Relaxed structures from a DFT study of Be on W's site in WSe2 (P63/mmc)

They can include metastable forms and reference structures, such as a clean host or a free molecule. Learned potentials proposed many of the starting structures, and made any amorphous part.

A periodic cell (BeSe36W17, charge -2), relaxed in r2SCAN+rVV10:
54
Lattice="9.9001 0 0 4.95 8.5737 0 0 0 13.1509" pbc="T T T"
Se 1.729 0.881 1.528
Se 9.888 3.897 1.533
Se 8.296 6.685 1.499
Se 5.005 0.939 1.616
Se 3.351 3.827 1.569
Se 11.577 6.707 1.618
Se 6.643 3.747 1.66
Se 4.925 6.712 1.659
Se 8.449 1.052 1.988
Be 10.45 2.211 2.969
W 3.333 1.921 3.218
W 11.59 4.762 3.218
W 8.223 4.9 3.24
W 6.71 7.504 3.238
W 4.973 4.76 3.278
W 9.86 7.585 3.275
W 6.532 1.854 3.386
W 13.134 7.563 3.387
Se 1.536 0.944 4.739
Se 9.85 3.705 4.746
Se 3.294 3.794 4.909
Se 6.641 3.812 4.939
Se 4.982 6.676 4.939
Se 4.841 0.922 4.963
Se 11.479 6.568 4.96
Se 8.269 6.67 5.007
Se 8.062 0.826 5.144
Se 3.287 1.897 8.169
Se 6.592 1.897 8.166
Se 9.894 1.897 8.167
Se 11.541 4.748 8.17
Se 4.943 4.753 8.174
Se 8.246 4.75 8.172
Se 6.591 7.614 8.172
Se 9.892 7.614 8.175
Se 13.193 7.611 8.166
W 1.646 0.948 9.839
W 8.245 0.946 9.83
W 4.947 0.954 9.836
W 3.296 3.803 9.838
W 6.598 3.801 9.839
W 9.898 3.803 9.84
W 4.945 6.664 9.839
W 8.244 6.661 9.838
W 11.552 6.66 9.835
Se 3.293 1.895 11.506
Se 6.598 1.89 11.505
Se 9.889 1.892 11.505
Se 4.945 4.753 11.504
Se 8.242 4.75 11.502
Se 11.545 4.753 11.504
Se 6.591 7.612 11.503
Se 9.897 7.612 11.497
Se 13.192 7.617 11.504

A periodic cell (BeSe36W17, charge -3, atomic moments summing to 0.9 μB), relaxed in r2SCAN+rVV10:
54
Lattice="9.9001 0 0 4.95 8.5737 0 0 0 13.1509" pbc="T T T"
Se 1.685 0.866 1.582
Se 4.982 0.909 1.626
Se 3.297 3.787 1.614
Se 9.866 3.863 1.569
Se 8.263 6.659 1.561
Se 11.547 6.689 1.634
Se 6.593 3.739 1.679
Se 4.897 6.668 1.689
Se 8.424 1.035 2.007
Be 10.386 2.148 3.056
W 3.325 1.861 3.259
W 4.926 4.725 3.306
W 8.201 4.834 3.266
W 11.54 4.764 3.257
W 6.657 7.5 3.274
W 9.851 7.571 3.305
W 6.492 1.844 3.393
W 13.108 7.527 3.404
Se 1.52 0.928 4.787
Se 9.837 3.666 4.779
Se 3.251 3.756 4.929
Se 4.848 0.896 5.011
Se 6.601 3.8 4.962
Se 4.955 6.638 4.965
Se 8.242 6.638 5.006
Se 11.462 6.568 5.005
Se 8.082 0.831 5.131
Se 3.284 1.912 8.2
Se 6.593 1.909 8.193
Se 9.89 1.915 8.202
Se 4.939 4.771 8.207
Se 8.243 4.767 8.205
Se 11.538 4.765 8.204
Se 6.588 7.629 8.205
Se 9.887 7.63 8.207
Se 13.189 7.634 8.19
W 1.647 0.964 9.872
W 4.944 0.974 9.867
W 8.243 0.962 9.863
W 3.294 3.817 9.871
W 6.597 3.817 9.871
W 9.895 3.825 9.875
W 4.94 6.685 9.872
W 8.242 6.676 9.873
W 11.553 6.681 9.866
Se 3.288 1.909 11.542
Se 6.594 1.906 11.539
Se 9.887 1.91 11.538
Se 4.941 4.77 11.537
Se 8.238 4.766 11.539
Se 11.541 4.771 11.538
Se 6.588 7.629 11.539
Se 9.894 7.63 11.53
Se 13.187 7.635 11.539

A periodic cell (BeSe36W17, charge -3, atomic moments summing to 0.8 μB), relaxed in r2SCAN+rVV10:
54
Lattice="9.9001 0 0 4.95 8.5737 0 0 0 13.1509" pbc="T T T"
Se 4.944 0.942 1.594
Se 3.312 3.82 1.624
Se 6.623 3.799 1.649
Se 8.276 6.688 1.567
Se 11.538 6.675 1.602
Se 1.633 0.944 1.677
Se 8.262 0.961 1.714
Se 9.886 3.808 1.675
Se 4.95 6.693 1.653
W 3.357 1.899 3.284
W 6.527 1.866 3.291
Be 10.639 2.335 3.265
W 4.956 4.764 3.288
W 11.569 4.812 3.284
W 8.229 4.867 3.283
W 6.676 7.545 3.287
W 9.879 7.611 3.288
W 13.134 7.575 3.298
Se 1.625 0.947 4.881
Se 8.239 0.94 4.904
Se 3.309 3.819 4.946
Se 6.625 3.802 4.924
Se 9.882 3.789 4.882
Se 4.954 6.688 4.931
Se 4.937 0.941 4.982
Se 8.276 6.684 5.006
Se 11.529 6.663 4.977
Se 3.295 1.904 8.192
Se 6.604 1.897 8.185
Se 9.896 1.904 8.195
Se 4.949 4.763 8.201
Se 8.25 4.759 8.194
Se 11.546 4.76 8.193
Se 6.595 7.621 8.195
Se 9.898 7.622 8.202
Se 13.195 7.628 8.184
W 1.656 0.955 9.861
W 4.956 0.966 9.863
W 8.249 0.953 9.862
W 3.3 3.811 9.862
W 6.608 3.803 9.862
W 9.903 3.817 9.864
W 4.947 6.681 9.863
W 8.248 6.669 9.863
W 11.563 6.671 9.862
Se 3.295 1.902 11.533
Se 6.604 1.896 11.541
Se 9.897 1.902 11.53
Se 4.95 4.762 11.524
Se 8.247 4.759 11.529
Se 11.548 4.76 11.532
Se 6.597 7.623 11.531
Se 9.9 7.62 11.523
Se 13.195 7.628 11.538

A periodic cell (BeSe36W17, charge -4), relaxed in r2SCAN+rVV10:
54
Lattice="9.9001 0 0 4.95 8.5737 0 0 0 13.1509" pbc="T T T"
Se 4.926 0.936 1.595
Se 8.21 0.905 1.567
Se 6.605 3.825 1.603
Se 9.934 3.898 1.563
Se 8.256 6.724 1.642
Se 11.558 6.693 1.552
Se 3.299 3.752 1.688
Se 5.021 6.67 1.675
Se 1.469 1.05 1.98
Be 9.426 2.193 2.967
W 6.544 1.892 3.245
W 8.273 4.793 3.246
W 4.971 4.742 3.3
W 11.577 4.872 3.272
W 13.165 7.509 3.272
W 9.95 7.615 3.301
W 3.402 1.833 3.381
W 6.676 7.562 3.393
Se 8.408 0.969 4.752
Se 9.962 3.682 4.771
Se 3.294 3.808 4.947
Se 6.659 3.797 4.92
Se 5.064 0.923 5.019
Se 4.961 6.638 4.97
Se 8.344 6.605 4.98
Se 11.577 6.681 5.011
Se 1.798 0.858 5.104
Se 3.306 1.897 8.194
Se 6.612 1.893 8.201
Se 9.91 1.904 8.209
Se 4.96 4.755 8.204
Se 8.256 4.753 8.206
Se 11.556 4.755 8.203
Se 6.605 7.61 8.194
Se 9.91 7.617 8.21
Se 13.206 7.624 8.203
W 1.673 0.94 9.866
W 4.961 0.962 9.875
W 8.26 0.956 9.879
W 3.311 3.804 9.875
W 6.614 3.798 9.876
W 9.909 3.821 9.881
W 4.963 6.671 9.876
W 8.254 6.665 9.874
W 11.571 6.662 9.877
Se 3.302 1.896 11.55
Se 9.916 1.899 11.543
Se 4.958 4.755 11.546
Se 8.25 4.76 11.55
Se 11.561 4.756 11.546
Se 6.607 7.618 11.548
Se 9.91 7.617 11.54
Se 13.209 7.622 11.547
Se 6.608 1.893 11.557

A periodic cell (BeSe36W17, charge -4), relaxed in r2SCAN+rVV10:
54
Lattice="9.9001 0 0 4.95 8.5737 0 0 0 13.1509" pbc="T T T"
Se 4.972 0.933 1.543
Se 6.603 3.814 1.629
Se 9.888 3.854 1.641
Se 4.96 6.646 1.63
Se 8.259 6.696 1.619
Se 11.552 6.71 1.578
Se 1.626 0.984 1.703
Se 8.288 0.993 1.716
Se 3.253 3.786 1.665
Be 9.901 1.005 3.316
W 3.414 1.825 3.291
W 6.482 1.89 3.286
W 4.94 4.746 3.284
W 8.244 4.813 3.271
W 11.506 4.863 3.275
W 13.163 7.546 3.295
W 6.625 7.583 3.295
W 9.919 7.649 3.285
Se 1.651 0.962 4.905
Se 8.271 0.973 4.89
Se 3.249 3.79 4.901
Se 6.613 3.817 4.926
Se 9.888 3.802 4.867
Se 8.267 6.678 4.948
Se 4.975 0.928 5.032
Se 4.959 6.634 4.959
Se 11.543 6.692 4.992
Se 3.296 1.907 8.193
Se 6.602 1.903 8.193
Se 9.901 1.913 8.199
Se 4.947 4.765 8.193
Se 8.249 4.763 8.185
Se 11.542 4.762 8.185
Se 6.595 7.616 8.19
Se 9.901 7.623 8.203
Se 13.196 7.627 8.188
W 1.66 0.951 9.862
W 4.953 0.97 9.866
W 8.253 0.958 9.863
W 3.297 3.817 9.864
W 6.606 3.814 9.862
W 9.899 3.832 9.868
W 4.949 6.676 9.864
W 8.245 6.664 9.864
W 11.562 6.663 9.865
Se 3.293 1.906 11.537
Se 6.604 1.903 11.539
Se 9.902 1.909 11.529
Se 4.948 4.764 11.535
Se 8.242 4.763 11.544
Se 11.544 4.762 11.544
Se 6.596 7.621 11.536
Se 9.9 7.621 11.526
Se 13.197 7.628 11.537

A periodic cell (BeSe76W37, charge +1, atomic moments summing to 0.9 μB), relaxed in r2SCAN+rVV10:
114
Lattice="-11.5501 -8.5737 0 -13.2001 5.7158 0 -6.6001 0 -13.1509" pbc="T T T"
Se -8.457 0.832 -11.74
Se -24.743 -4.749 -11.48
Se -21.411 -4.73 -11.482
Se -9.962 -1.964 -11.537
Se -26.402 -1.91 -11.454
Se -23.101 -1.899 -11.473
Se -16.508 -1.881 -11.454
Se -13.235 -1.938 -11.47
Se -19.795 -1.847 -11.476
Se -24.795 0.939 -11.467
Se -11.631 0.935 -11.544
Se -21.468 0.96 -11.485
Se -18.151 0.969 -11.467
Se -14.857 0.961 -11.475
Se -19.768 3.805 -11.516
Se -16.47 3.803 -11.486
Se -16.505 -7.647 -11.414
Se -14.935 -4.799 -11.354
Se -18.175 -4.725 -11.385
Be -18.418 -6.818 -10.617
W -8.286 -1.007 -9.93
W -9.965 1.873 -9.92
W -26.387 -3.817 -9.796
W -23.082 -3.81 -9.816
W -13.22 -3.823 -9.776
W -19.81 -3.681 -9.764
W -24.74 -0.95 -9.796
W -21.456 -0.93 -9.808
W -18.151 -0.92 -9.788
W -14.846 -0.933 -9.8
W -11.561 -0.95 -9.847
W -23.126 1.903 -9.822
W -19.819 1.93 -9.824
W -16.491 1.921 -9.803
W -13.19 1.914 -9.825
W -18.107 4.691 -9.795
W -14.8 -6.746 -9.71
W -16.534 -3.694 -9.703
Se -7.979 1.119 -8.586
Se -21.41 -4.802 -8.183
Se -9.889 -1.873 -8.19
Se -6.631 -1.863 -8.179
Se -11.519 0.949 -8.181
Se -21.468 0.983 -8.153
Se -16.425 -7.659 -8.127
Se -14.88 -4.77 -8.098
Se -11.548 -4.76 -8.13
Se -18.157 -4.597 -8.09
Se -26.321 -1.938 -8.096
Se -23.082 -1.91 -8.141
Se -13.187 -1.891 -8.146
Se -19.818 -1.812 -8.101
Se -16.483 -1.791 -8.087
Se -18.166 1.002 -8.144
Se -14.828 0.976 -8.145
Se -16.468 3.789 -8.11
Se -13.169 3.803 -8.146
Se -18.153 -6.666 -4.926
Se -14.848 -6.67 -4.926
Se -11.548 -6.667 -4.917
Se -23.094 -3.808 -4.923
Se -19.799 -3.807 -4.92
Se -16.501 -3.805 -4.923
Se -13.196 -3.809 -4.921
Se -9.898 -3.808 -4.919
Se -21.45 -0.95 -4.917
Se -18.15 -0.951 -4.915
Se -14.847 -0.953 -4.918
Se -11.545 -0.951 -4.92
Se -4.952 -0.953 -4.925
Se -8.249 -0.946 -4.922
Se -19.801 1.907 -4.919
Se -16.501 1.902 -4.921
Se -13.196 1.903 -4.924
Se -9.894 1.903 -4.924
Se -14.849 4.764 -4.923
W -13.2 -7.62 -3.258
W -21.448 -4.763 -3.26
W -18.148 -4.76 -3.261
W -14.849 -4.758 -3.265
W -11.547 -4.761 -3.255
W -8.25 -4.761 -3.256
W -23.098 -1.904 -3.256
W -19.8 -1.902 -3.256
W -16.498 -1.903 -3.256
W -13.196 -1.903 -3.258
W -9.896 -1.903 -3.257
W -6.6 -1.903 -3.259
W -18.15 0.955 -3.257
W -14.847 0.953 -3.259
W -11.546 0.954 -3.259
W -8.247 0.956 -3.256
W -4.951 0.954 -3.265
W -16.501 3.81 -3.264
W -13.194 3.81 -3.266
Se -14.856 -6.662 -1.606
Se -11.55 -6.668 -1.592
Se -23.098 -3.811 -1.597
Se -19.799 -3.81 -1.595
Se -16.497 -3.811 -1.596
Se -13.199 -3.809 -1.595
Se -9.899 -3.809 -1.59
Se -6.602 -3.809 -1.593
Se -21.451 -0.951 -1.59
Se -18.15 -0.951 -1.592
Se -14.847 -0.951 -1.594
Se -11.547 -0.951 -1.595
Se -8.248 -0.951 -1.593
Se -4.949 -0.951 -1.6
Se -16.499 1.906 -1.598
Se -13.197 1.907 -1.598
Se -9.899 1.907 -1.595
Se -6.597 1.909 -1.598
Se -14.847 4.755 -1.606

A periodic cell (BeSe76W37, charge -2), relaxed in r2SCAN+rVV10:
114
Lattice="-11.5501 -8.5737 0 -13.2001 5.7158 0 -6.6001 0 -13.1509" pbc="T T T"
Se -16.482 -7.597 -11.485
Se -24.733 -4.764 -11.526
Se -21.41 -4.796 -11.507
Se -18.118 -4.746 -11.488
Se -14.822 -4.749 -11.535
Se -26.36 -1.908 -11.543
Se -23.069 -1.92 -11.526
Se -19.782 -1.883 -11.533
Se -16.488 -1.869 -11.545
Se -13.217 -1.907 -11.528
Se -9.948 -1.941 -11.536
Se -24.748 0.934 -11.529
Se -11.603 0.932 -11.536
Se -8.306 0.916 -11.466
Se -21.449 0.959 -11.528
Se -18.155 0.978 -11.523
Se -14.863 0.966 -11.534
Se -19.813 3.849 -11.511
Se -16.481 3.822 -11.532
W -14.758 -6.654 -9.866
Be -17.348 -6.197 -9.883
W -26.38 -3.8 -9.864
W -23.075 -3.828 -9.862
W -19.801 -3.763 -9.864
W -13.191 -3.812 -9.863
W -16.441 -3.734 -9.865
W -24.721 -0.972 -9.864
W -11.582 -0.968 -9.861
W -8.337 -0.98 -9.858
W -21.43 -0.945 -9.863
W -18.133 -0.934 -9.864
W -14.859 -0.928 -9.863
W -9.958 1.832 -9.858
W -23.116 1.883 -9.863
W -19.812 1.929 -9.863
W -16.496 1.924 -9.863
W -13.226 1.904 -9.862
W -18.125 4.734 -9.864
Se -16.489 -7.594 -8.253
Se -18.119 -4.755 -8.251
Se -21.41 -4.793 -8.217
Se -14.825 -4.75 -8.194
Se -11.549 -4.783 -8.197
Se -26.362 -1.907 -8.185
Se -23.069 -1.919 -8.2
Se -19.781 -1.884 -8.194
Se -16.489 -1.871 -8.183
Se -13.219 -1.909 -8.197
Se -9.95 -1.945 -8.186
Se -11.607 0.932 -8.185
Se -8.319 0.908 -8.236
Se -21.449 0.958 -8.197
Se -18.155 0.978 -8.204
Se -14.864 0.966 -8.191
Se -19.81 3.848 -8.213
Se -16.482 3.824 -8.195
Se -13.184 3.811 -8.2
Se -18.151 -6.669 -4.96
Se -14.85 -6.669 -4.955
Se -23.101 -3.81 -4.951
Se -19.8 -3.811 -4.957
Se -16.499 -3.813 -4.957
Se -13.198 -3.813 -4.95
Se -9.901 -3.813 -4.95
Se -21.452 -0.954 -4.951
Se -18.151 -0.954 -4.954
Se -14.848 -0.954 -4.951
Se -11.55 -0.953 -4.952
Se -8.252 -0.952 -4.959
Se -4.95 -0.95 -4.957
Se -19.801 1.906 -4.954
Se -16.5 1.907 -4.953
Se -13.201 1.908 -4.951
Se -9.901 1.905 -4.959
Se -14.85 4.765 -4.951
Se -11.55 -6.668 -4.948
W -13.202 -7.62 -3.284
W -21.451 -4.763 -3.288
W -18.15 -4.764 -3.292
W -14.85 -4.765 -3.287
W -11.55 -4.764 -3.282
W -8.25 -4.764 -3.287
W -23.101 -1.905 -3.283
W -19.801 -1.906 -3.288
W -16.5 -1.908 -3.289
W -13.199 -1.907 -3.286
W -9.898 -1.906 -3.287
W -6.6 -1.904 -3.29
W -18.15 0.953 -3.289
W -14.85 0.953 -3.287
W -11.55 0.954 -3.288
W -8.252 0.953 -3.293
W -4.949 0.954 -3.29
W -16.5 3.812 -3.287
W -13.201 3.812 -3.285
Se -14.851 -6.67 -1.617
Se -11.552 -6.67 -1.615
Se -23.1 -3.81 -1.618
Se -19.8 -3.812 -1.624
Se -16.501 -3.813 -1.623
Se -13.2 -3.812 -1.617
Se -9.899 -3.811 -1.618
Se -6.599 -3.809 -1.624
Se -21.45 -0.953 -1.618
Se -18.15 -0.954 -1.624
Se -14.851 -0.954 -1.623
Se -11.549 -0.952 -1.622
Se -8.249 -0.951 -1.625
Se -4.951 -0.951 -1.624
Se -16.501 1.906 -1.623
Se -13.2 1.906 -1.622
Se -9.9 1.905 -1.624
Se -6.601 1.905 -1.627
Se -14.853 4.766 -1.617

A periodic cell (BeSe76W37), relaxed in r2SCAN+rVV10:
114
Lattice="-11.5501 -8.5737 0 -13.2001 5.7158 0 -6.6001 0 -13.1509" pbc="T T T"
Se -8.431 0.848 -11.746
Se -24.745 -4.758 -11.501
Se -21.429 -4.724 -11.516
Se -9.955 -1.957 -11.536
Se -26.385 -1.914 -11.478
Se -23.097 -1.9 -11.486
Se -19.795 -1.86 -11.492
Se -16.508 -1.874 -11.482
Se -13.239 -1.945 -11.49
Se -24.798 0.942 -11.481
Se -11.616 0.935 -11.545
Se -21.47 0.958 -11.506
Se -18.157 0.969 -11.484
Se -14.858 0.956 -11.493
Se -19.769 3.802 -11.532
Se -16.472 3.803 -11.494
Se -16.482 -7.651 -11.426
Se -14.953 -4.813 -11.358
Se -18.168 -4.719 -11.411
Be -18.387 -6.807 -10.628
W -11.572 -0.959 -9.86
W -8.265 -0.984 -9.936
W -9.936 1.897 -9.934
W -26.376 -3.815 -9.814
W -23.085 -3.824 -9.836
W -13.225 -3.822 -9.791
W -19.849 -3.717 -9.795
W -24.738 -0.953 -9.812
W -21.447 -0.928 -9.827
W -18.145 -0.921 -9.808
W -14.847 -0.938 -9.818
W -23.123 1.896 -9.838
W -19.827 1.933 -9.84
W -16.492 1.917 -9.823
W -13.196 1.912 -9.843
W -18.126 4.678 -9.811
W -14.78 -6.776 -9.727
W -16.559 -3.677 -9.725
Se -7.981 1.11 -8.593
Se -21.425 -4.799 -8.185
Se -23.077 -1.915 -8.164
Se -13.196 -1.898 -8.157
Se -9.887 -1.875 -8.214
Se -6.63 -1.868 -8.183
Se -21.469 0.977 -8.166
Se -18.17 0.998 -8.163
Se -14.83 0.972 -8.162
Se -11.513 0.953 -8.207
Se -13.17 3.794 -8.162
Se -16.4 -7.671 -8.141
Se -14.898 -4.782 -8.126
Se -11.553 -4.76 -8.146
Se -18.152 -4.607 -8.119
Se -26.305 -1.945 -8.105
Se -19.814 -1.837 -8.132
Se -16.487 -1.786 -8.1
Se -16.469 3.79 -8.137
Se -18.151 -6.666 -4.93
Se -14.847 -6.669 -4.929
Se -11.546 -6.666 -4.918
Se -23.094 -3.808 -4.925
Se -19.799 -3.806 -4.924
Se -16.5 -3.804 -4.928
Se -13.195 -3.809 -4.925
Se -9.898 -3.808 -4.921
Se -21.45 -0.95 -4.919
Se -18.151 -0.951 -4.919
Se -14.847 -0.951 -4.921
Se -11.544 -0.952 -4.924
Se -4.951 -0.953 -4.927
Se -8.249 -0.947 -4.924
Se -19.801 1.906 -4.92
Se -16.501 1.902 -4.923
Se -13.195 1.903 -4.926
Se -9.893 1.904 -4.927
Se -14.848 4.764 -4.924
W -13.199 -7.621 -3.259
W -21.447 -4.763 -3.261
W -18.148 -4.761 -3.264
W -14.849 -4.759 -3.266
W -11.548 -4.76 -3.256
W -8.251 -4.762 -3.255
W -23.097 -1.905 -3.255
W -19.801 -1.904 -3.255
W -16.499 -1.903 -3.258
W -13.196 -1.904 -3.26
W -9.897 -1.904 -3.257
W -6.6 -1.904 -3.259
W -18.151 0.954 -3.256
W -14.847 0.954 -3.26
W -11.545 0.953 -3.261
W -8.247 0.955 -3.258
W -4.95 0.954 -3.267
W -16.501 3.809 -3.263
W -13.194 3.809 -3.265
Se -14.854 -6.662 -1.605
Se -11.549 -6.667 -1.591
Se -23.097 -3.811 -1.595
Se -19.798 -3.811 -1.595
Se -16.497 -3.81 -1.598
Se -13.2 -3.809 -1.595
Se -9.899 -3.808 -1.589
Se -6.602 -3.809 -1.591
Se -21.45 -0.951 -1.588
Se -18.149 -0.952 -1.592
Se -14.847 -0.951 -1.595
Se -11.547 -0.951 -1.595
Se -8.247 -0.95 -1.594
Se -4.948 -0.95 -1.599
Se -16.498 1.906 -1.596
Se -13.196 1.907 -1.598
Se -9.897 1.907 -1.595
Se -6.596 1.909 -1.599
Se -14.846 4.756 -1.604

A periodic cell (BeSe76W37, charge -1, atomic moments summing to 0.9 μB), relaxed in r2SCAN+rVV10:
114
Lattice="-11.5501 -8.5737 0 -13.2001 5.7158 0 -6.6001 0 -13.1509" pbc="T T T"
Se -8.404 0.841 -11.742
Se -24.738 -4.784 -11.5
Se -21.438 -4.741 -11.527
Se -13.224 -1.964 -11.488
Se -9.936 -1.967 -11.54
Se -26.379 -1.938 -11.478
Se -23.092 -1.913 -11.491
Se -19.793 -1.873 -11.502
Se -16.502 -1.9 -11.482
Se -24.788 0.925 -11.482
Se -21.463 0.945 -11.506
Se -18.141 0.946 -11.489
Se -14.841 0.929 -11.498
Se -11.596 0.916 -11.548
Se -19.76 3.771 -11.536
Se -16.46 3.774 -11.5
Se -16.489 -7.675 -11.415
Se -18.173 -4.751 -11.411
Se -14.946 -4.838 -11.366
Be -18.382 -6.822 -10.588
W -11.553 -0.976 -9.862
W -8.239 -1.011 -9.939
W -9.928 1.898 -9.937
W -26.37 -3.842 -9.817
W -23.083 -3.833 -9.841
W -13.222 -3.847 -9.796
W -19.852 -3.732 -9.811
W -24.732 -0.972 -9.816
W -14.838 -0.961 -9.822
W -21.442 -0.942 -9.832
W -18.142 -0.942 -9.815
W -23.119 1.888 -9.84
W -19.81 1.905 -9.843
W -16.471 1.887 -9.826
W -13.182 1.878 -9.844
W -18.112 4.647 -9.815
W -14.78 -6.799 -9.734
W -16.557 -3.711 -9.734
Se -7.933 1.118 -8.603
Se -21.432 -4.816 -8.195
Se -11.547 -4.777 -8.152
Se -23.071 -1.929 -8.168
Se -13.183 -1.92 -8.166
Se -9.868 -1.883 -8.215
Se -14.816 0.943 -8.163
Se -11.49 0.934 -8.209
Se -21.46 0.961 -8.173
Se -18.155 0.972 -8.168
Se -19.826 3.816 -8.189
Se -13.162 3.771 -8.17
Se -16.396 -7.714 -8.148
Se -14.895 -4.808 -8.133
Se -18.16 -4.639 -8.14
Se -26.303 -1.968 -8.113
Se -19.811 -1.858 -8.139
Se -16.483 -1.818 -8.112
Se -16.458 3.758 -8.14
Se -18.15 -6.666 -4.95
Se -14.848 -6.669 -4.947
Se -11.548 -6.667 -4.937
Se -23.096 -3.808 -4.943
Se -19.8 -3.808 -4.944
Se -16.502 -3.806 -4.947
Se -13.198 -3.809 -4.943
Se -9.899 -3.808 -4.94
Se -21.451 -0.951 -4.938
Se -18.152 -0.951 -4.939
Se -14.847 -0.952 -4.94
Se -11.546 -0.952 -4.944
Se -4.951 -0.953 -4.947
Se -8.248 -0.946 -4.946
Se -19.802 1.906 -4.94
Se -16.501 1.903 -4.942
Se -13.196 1.904 -4.944
Se -9.893 1.905 -4.946
Se -14.849 4.764 -4.942
W -13.2 -7.62 -3.276
W -21.449 -4.763 -3.279
W -18.15 -4.761 -3.282
W -14.851 -4.76 -3.284
W -11.549 -4.76 -3.275
W -8.251 -4.762 -3.274
W -23.098 -1.905 -3.273
W -19.802 -1.904 -3.275
W -16.5 -1.904 -3.277
W -13.197 -1.904 -3.278
W -9.897 -1.903 -3.278
W -6.6 -1.904 -3.279
W -18.152 0.954 -3.275
W -14.848 0.953 -3.279
W -11.545 0.953 -3.28
W -8.247 0.955 -3.278
W -4.95 0.954 -3.285
W -16.501 3.809 -3.282
W -13.196 3.809 -3.282
Se -14.854 -6.663 -1.621
Se -11.55 -6.667 -1.609
Se -23.099 -3.811 -1.612
Se -19.799 -3.811 -1.613
Se -16.5 -3.81 -1.616
Se -13.201 -3.81 -1.613
Se -9.9 -3.808 -1.608
Se -6.603 -3.809 -1.611
Se -21.451 -0.951 -1.606
Se -18.15 -0.952 -1.611
Se -14.848 -0.952 -1.614
Se -11.547 -0.951 -1.614
Se -8.248 -0.95 -1.613
Se -4.949 -0.951 -1.617
Se -16.499 1.906 -1.615
Se -13.197 1.905 -1.615
Se -9.898 1.906 -1.614
Se -6.597 1.908 -1.617
Se -14.848 4.757 -1.621

A periodic cell (BeSe76W37, charge -3, atomic moments summing to 0.8 μB), relaxed in r2SCAN+rVV10:
114
Lattice="-11.5501 -8.5737 0 -13.2001 5.7158 0 -6.6001 0 -13.1509" pbc="T T T"
Se -24.743 -4.762 -11.522
Se -14.89 -4.793 -11.486
Se -21.469 -4.741 -11.527
Se -18.17 -4.735 -11.484
Se -26.36 -1.917 -11.529
Se -23.09 -1.885 -11.521
Se -19.815 -1.851 -11.545
Se -16.515 -1.861 -11.546
Se -13.222 -1.91 -11.515
Se -9.924 -1.89 -11.531
Se -24.767 0.961 -11.52
Se -21.464 0.994 -11.519
Se -18.157 0.982 -11.513
Se -14.851 0.957 -11.526
Se -11.581 0.952 -11.542
Se -8.251 0.978 -11.487
Se -19.79 3.847 -11.513
Se -16.476 3.804 -11.52
Se -16.477 -7.626 -11.447
Be -18.959 -6.172 -9.908
W -26.376 -3.812 -9.852
W -23.105 -3.795 -9.86
W -13.217 -3.818 -9.855
W -19.848 -3.714 -9.866
W -16.503 -3.71 -9.86
W -8.274 -0.989 -9.862
W -24.734 -0.946 -9.855
W -21.447 -0.91 -9.86
W -18.164 -0.93 -9.86
W -14.871 -0.938 -9.858
W -11.573 -0.938 -9.86
W -23.13 1.929 -9.858
W -19.808 1.942 -9.857
W -16.48 1.907 -9.856
W -13.208 1.901 -9.859
W -9.981 1.912 -9.867
W -14.793 -6.738 -9.844
W -18.107 4.736 -9.846
Se -18.168 -4.749 -8.259
Se -8.224 0.99 -8.268
Se -16.443 -7.646 -8.21
Se -14.891 -4.785 -8.219
Se -11.564 -4.754 -8.191
Se -21.463 -4.746 -8.202
Se -26.349 -1.918 -8.172
Se -23.086 -1.887 -8.197
Se -19.814 -1.857 -8.179
Se -16.516 -1.862 -8.173
Se -13.22 -1.907 -8.2
Se -9.921 -1.886 -8.189
Se -21.465 0.991 -8.197
Se -18.158 0.979 -8.201
Se -14.848 0.956 -8.189
Se -11.572 0.954 -8.181
Se -19.798 3.845 -8.197
Se -16.47 3.798 -8.182
Se -13.187 3.81 -8.192
Se -18.142 -6.673 -4.957
Se -14.844 -6.673 -4.956
Se -19.797 -3.814 -4.951
Se -16.495 -3.816 -4.954
Se -8.244 -0.955 -4.954
Se -4.943 -0.954 -4.956
Se -9.892 1.904 -4.953
Se -11.544 -6.671 -4.943
Se -23.096 -3.811 -4.946
Se -13.195 -3.816 -4.948
Se -9.895 -3.815 -4.945
Se -21.447 -0.956 -4.944
Se -18.146 -0.956 -4.947
Se -14.843 -0.956 -4.947
Se -11.545 -0.958 -4.948
Se -19.796 1.902 -4.948
Se -16.495 1.904 -4.948
Se -13.194 1.905 -4.947
Se -14.844 4.763 -4.947
W -13.196 -7.621 -3.28
W -21.447 -4.765 -3.282
W -18.144 -4.766 -3.288
W -14.845 -4.768 -3.283
W -11.545 -4.765 -3.278
W -8.245 -4.767 -3.28
W -23.094 -1.908 -3.277
W -19.797 -1.908 -3.281
W -16.494 -1.911 -3.285
W -13.194 -1.911 -3.281
W -9.892 -1.908 -3.283
W -6.593 -1.906 -3.285
W -8.243 0.949 -3.288
W -18.144 0.951 -3.283
W -14.844 0.951 -3.283
W -11.542 0.951 -3.285
W -4.941 0.95 -3.287
W -16.495 3.81 -3.284
W -13.193 3.811 -3.281
Se -14.845 -6.672 -1.614
Se -11.545 -6.672 -1.609
Se -23.094 -3.811 -1.609
Se -19.794 -3.816 -1.619
Se -16.495 -3.816 -1.619
Se -13.196 -3.816 -1.612
Se -9.895 -3.813 -1.612
Se -6.595 -3.812 -1.617
Se -21.446 -0.957 -1.609
Se -18.144 -0.956 -1.619
Se -14.846 -0.956 -1.619
Se -11.544 -0.955 -1.618
Se -8.243 -0.955 -1.62
Se -4.944 -0.954 -1.619
Se -16.494 1.905 -1.618
Se -13.193 1.903 -1.617
Se -9.892 1.901 -1.62
Se -6.593 1.902 -1.624
Se -14.846 4.764 -1.613
